Relaxed structures: HfSnS3Se

A uniaxial stress strained HfSnS3Se along [010]. Positive strain is tensile. Indices refer to the conventional cell of the ordered crystal (Cm). The atoms and the rest of the lattice relaxed, so that the only stress is the imposed one.

HfSnS3Se (Cm), -0.8% uniaxial strain along [010], relaxed in r2SCAN+D3(BJ) (VASP):
{"group": "Cm", "cell": {"a": 13.661, "b": 3.638, "c": 6.424, "beta": 117.53}, "sites": [["Hf", "2a", 0.0095, 0.5, 0.5084], ["S", "2a", 0.1202, 0.5, 0.9571], ["S", "2a", 0.1222, 0, 0.4568], ["S", "2a", 0.3826, 0, 0.0574], ["Se", "2a", 0.3697, 0.5, 0.5278], ["Sn", "2a", 0.4959, 0.5, 0.9925]]}

HfSnS3Se (Cm), -0.8% uniaxial strain along [010], relaxed in rev-vdW-DF2 (VASP):
{"group": "Cm", "cell": {"a": 13.674, "b": 3.623, "c": 6.492, "beta": 118.19}, "sites": [["Hf", "2a", 0.4859, 0, 0.4885], ["S", "2a", 0.1203, 0.5, 0.9367], ["S", "2a", 0.3734, 0.5, 0.5372], ["S", "2a", 0.379, 0, 0.0423], ["Se", "2a", 0.133, 0, 0.481], ["Sn", "2a", 0.0082, 0, 0.0143]]}

HfSnS3Se (Cm), -1.6% uniaxial strain along [010], relaxed in r2SCAN+D3(BJ) (VASP):
{"group": "Cm", "cell": {"a": 13.694, "b": 3.608, "c": 6.438, "beta": 117.63}, "sites": [["Hf", "2a", 0.0096, 0.5, 0.5086], ["S", "2a", 0.1202, 0.5, 0.9574], ["S", "2a", 0.1225, 0, 0.4573], ["S", "2a", 0.3825, 0, 0.0576], ["Se", "2a", 0.3694, 0.5, 0.5274], ["Sn", "2a", 0.4956, 0.5, 0.9918]]}

HfSnS3Se (Cm), -1.6% uniaxial strain along [010], relaxed in rev-vdW-DF2 (VASP):
{"group": "Cm", "cell": {"a": 13.717, "b": 3.594, "c": 6.507, "beta": 118.31}, "sites": [["Hf", "2a", 0.0143, 0.5, 0.5169], ["S", "2a", 0.1208, 0.5, 0.2839], ["S", "2a", 0.127, 0, 0.7905], ["S", "2a", 0.3797, 0, 0.6958], ["Se", "2a", 0.3667, 0.5, 0.215], ["Sn", "2a", 0.4915, 0.5, 0.998]]}

HfSnS3Se (Cm), -2.4% uniaxial strain along [010], relaxed in r2SCAN+D3(BJ) (VASP):
{"group": "Cm", "cell": {"a": 13.727, "b": 3.579, "c": 6.453, "beta": 117.75}, "sites": [["Hf", "2a", 0.0099, 0.5, 0.5088], ["S", "2a", 0.1202, 0.5, 0.9575], ["S", "2a", 0.1229, 0, 0.4578], ["S", "2a", 0.3824, 0, 0.0578], ["Se", "2a", 0.3691, 0.5, 0.5269], ["Sn", "2a", 0.4954, 0.5, 0.9911]]}

HfSnS3Se (Cm), -2.4% uniaxial strain along [010], relaxed in rev-vdW-DF2 (VASP):
{"group": "Cm", "cell": {"a": 13.726, "b": 3.565, "c": 6.522, "beta": 118.21}, "sites": [["Hf", "2a", 0.0144, 0.5, 0.517], ["S", "2a", 0.1208, 0.5, 0.2837], ["S", "2a", 0.1274, 0, 0.7907], ["S", "2a", 0.3797, 0, 0.6955], ["Se", "2a", 0.3664, 0.5, 0.2149], ["Sn", "2a", 0.4913, 0.5, 0.9981]]}

HfSnS3Se (Cm), -2.4% uniaxial strain along [010], other dimensions held, relaxed in r2SCAN+D3(BJ) (VASP):
{"group": "Cm", "cell": {"a": 13.628, "b": 3.579, "c": 6.41, "beta": 117.45}, "sites": [["Hf", "2a", 0.0095, 0.5, 0.5084], ["S", "2a", 0.1213, 0.5, 0.9574], ["S", "2a", 0.1236, 0, 0.4573], ["S", "2a", 0.3815, 0, 0.0575], ["Se", "2a", 0.3683, 0.5, 0.5273], ["Sn", "2a", 0.4958, 0.5, 0.9921]]}

HfSnS3Se (Cm), -2.4% uniaxial strain along [010], other dimensions held, relaxed in rev-vdW-DF2 (VASP):
{"group": "Cm", "cell": {"a": 13.615, "b": 3.565, "c": 6.475, "beta": 118.04}, "sites": [["Hf", "2a", 0.0139, 0.5, 0.5112], ["S", "2a", 0.1222, 0.5, 0.9575], ["S", "2a", 0.1281, 0, 0.4625], ["S", "2a", 0.3784, 0, 0.0637], ["Se", "2a", 0.3654, 0.5, 0.5191], ["Sn", "2a", 0.4919, 0.5, 0.9859]]}
